Relaxed structures: HfZrO4

One point defect at a time was put into HfZrO4: O vacancy (site 1 of 4); O vacancy (site 2 of 4); Hf-on-Zr antisite. The perfect cell has 24 atoms. Its lattice was held, and the atoms relaxed.

HfZrO4 (Pc), relaxed in LDA (Quantum ESPRESSO):
{"group": "Pc", "cell": {"a": 5.069, "b": 5.163, "c": 5.224, "beta": 99.5}, "sites": [["Hf", "2a", 0.2787, 0.2922, 0.7075], ["O", "2a", 0.0739, 0.4104, 0.3391], ["O", "2a", 0.4451, 0.0077, 0.9811], ["O", "2a", 0.551, 0.4911, 0.0174], ["O", "2a", 0.928, 0.093, 0.6645], ["Zr", "2a", 0.7233, 0.2078, 0.2903]]}

A neutral O vacancy (site 1 of 4) in HfZrO4 (Pc), 24-atom cell, relaxed in LDA (Quantum ESPRESSO):
23
Lattice="4.2081 0 5.151 -5.0688 5.1629 0.0012 -5.0688 -5.1629 0.0012" pbc="T T T"
O -7.345 1.317 0.104
O -2.335 1.339 0.088
O -5.568 -0.82 0.8
O -0.519 -0.821 0.822
Zr -8.928 0.219 1.092
Zr -3.845 0.207 1.095
Hf -1.658 -2.364 1.505
Hf -1.672 2.808 1.501
O -4.976 1.767 1.717
O -5.01 -3.399 1.759
O -3.193 -1.264 2.485
O -3.196 3.911 2.477
O -2.704 -3.91 2.679
O -2.661 1.26 2.692
O -0.903 -1.706 3.386
O -0.951 3.391 3.425
Zr -4.29 -2.809 3.665
Zr -4.267 2.354 3.657
Hf -2.093 -0.216 4.083
Hf 2.955 -0.22 4.082
O -5.45 0.834 4.316
O 1.439 -1.356 5.058
O -3.628 -1.33 5.053

A neutral O vacancy (site 2 of 4) in HfZrO4 (Pc), 24-atom cell, relaxed in LDA (Quantum ESPRESSO):
23
Lattice="4.2081 0 5.151 -5.0688 5.1629 0.0012 -5.0688 -5.1629 0.0012" pbc="T T T"
O -2.275 1.331 0.1
O -5.595 -0.812 0.835
O -0.528 -0.817 0.824
Zr -8.908 0.231 1.085
Zr -3.857 0.227 1.086
Hf -1.673 -2.352 1.503
Hf -1.668 2.809 1.514
O -4.997 -3.384 1.73
O -5.002 1.771 1.699
O -3.218 -1.237 2.48
O -3.198 3.921 2.496
O -2.686 -3.912 2.636
O -2.708 1.259 2.724
O -0.982 -1.786 3.422
O -0.932 3.408 3.409
Zr -4.269 -2.798 3.65
Zr -4.285 2.368 3.665
Hf -2.087 -0.232 4.072
Hf 2.993 -0.223 4.085
O -5.399 0.799 4.294
O -0.351 0.802 4.297
O 1.444 -1.384 5.069
O -3.635 -1.32 5.062

A neutral Hf-on-Zr antisite in HfZrO4 (Pc), 24-atom cell, relaxed in LDA (Quantum ESPRESSO):
24
Lattice="4.2081 0 5.151 -5.0688 5.1629 0.0012 -5.0688 -5.1629 0.0012" pbc="T T T"
O -7.342 1.328 0.101
O -2.277 1.336 0.091
O -5.584 -0.826 0.828
O -0.518 -0.824 0.833
Zr -8.915 0.216 1.083
Zr -3.846 0.22 1.077
Hf -1.666 -2.365 1.509
Hf -1.662 2.798 1.506
O -4.987 -3.39 1.739
O -4.995 1.769 1.732
O -3.217 -1.254 2.491
O -3.202 3.916 2.485
O -2.709 -3.908 2.68
O -2.703 1.248 2.671
O -0.942 -1.751 3.404
O -0.935 3.408 3.409
Hf -4.273 -2.798 3.65
Zr -4.277 2.362 3.657
Hf -2.092 -0.217 4.083
Hf 2.978 -0.222 4.081
O -5.424 0.814 4.309
O -0.353 0.822 4.304
O -3.643 -1.344 5.056
O 1.431 -1.337 5.061
